Crystal record: MgZn3STeSe2 (Pmm2)

This crystal was derived from PbCd3SSe3 (Pmm2; itself made from CdSe by substitution) by replacing Cd by Zn, then replacing Pb by Mg, then replacing 33.3% of the Se by Te in an ordered pattern.

How was it computed?
Structure relaxed by r2SCAN in our DFT code. Also run on that structure: the hybrid HSE06 (our DFT code). Relaxed separately: PBEsol (our DFT code).

Computing times, on virtual CPUs of a shared Intel Xeon server
Method | k-points | One run
r2SCAN (our DFT code) | 6×3×5 | 3.5 min on 1 CPU
PBEsol (our DFT code) | 6×3×5 | 74 s on 2 CPUs
GLLB-SC (GPAW) | 6×3×5 | not given
MGGAC (VASP) | 6×3×5 | not given
HSE06 (our DFT code) | 4×2×3 | 2.5 min on 1 CPU
DD-RSH-CAM (our DFT code) | 4×2×3 | 3.8 min on 1 CPU
One run is the wall time to compute the 8-atom cell from scratch, at fixed geometry with those k-points, plus any analysis of its bands, orbitals and charges, which differs between methods. One run of DD-RSH-CAM (our DFT code) leaves out the run for its permittivity.

Spin-orbit coupling is left out of the properties listed below, though the crystal holds Te. The formation energy's elemental references include the S8 molecule.

Where are the atoms?
data_MgZn3STeSe2
_symmetry_space_group_name_H-M 'Pmm2'
_symmetry_Int_Tables_number 25
_cell_length_a 4.07
_cell_length_b 8.287
_cell_length_c 5.719
_cell_angle_alpha 90
_cell_angle_beta 90
_cell_angle_gamma 90
loop_
_atom_site_label
_atom_site_fract_x
_atom_site_fract_y
_atom_site_fract_z
S1 0 0 0.747
Te1 0 0.5 0.7737
Se1 0.5 0.2271 0.247
Zn1 0 0.2224 0.0017
Zn2 0.5 0 0.525
Mg1 0.5 0.5 0.457

What is known of its stability?
At 0 K, r2SCAN finds no imaginary vibration at the zone centre. Its r2SCAN energy of mixing from MgZn3SSe3 and MgZn3STe3 in the Pmm2 structure is +15 meV/atom.

What does the calculation predict?
Property | Method and value
Band gap (eV) | r2SCAN gives 1.58, HSE06 gives 2.02, PBEsol gives 0.95
Formation energy (eV/atom) | r2SCAN gives −0.907, PBEsol gives −0.721
Volume per atom (Å³) | r2SCAN gives 24.11, PBEsol gives 23.69
Mean static permittivity | r2SCAN gives 9.1
Bulk modulus (GPa) | PBEsol gives 58

In r2SCAN the gap is nearly direct; the valence edge is mainly Te p.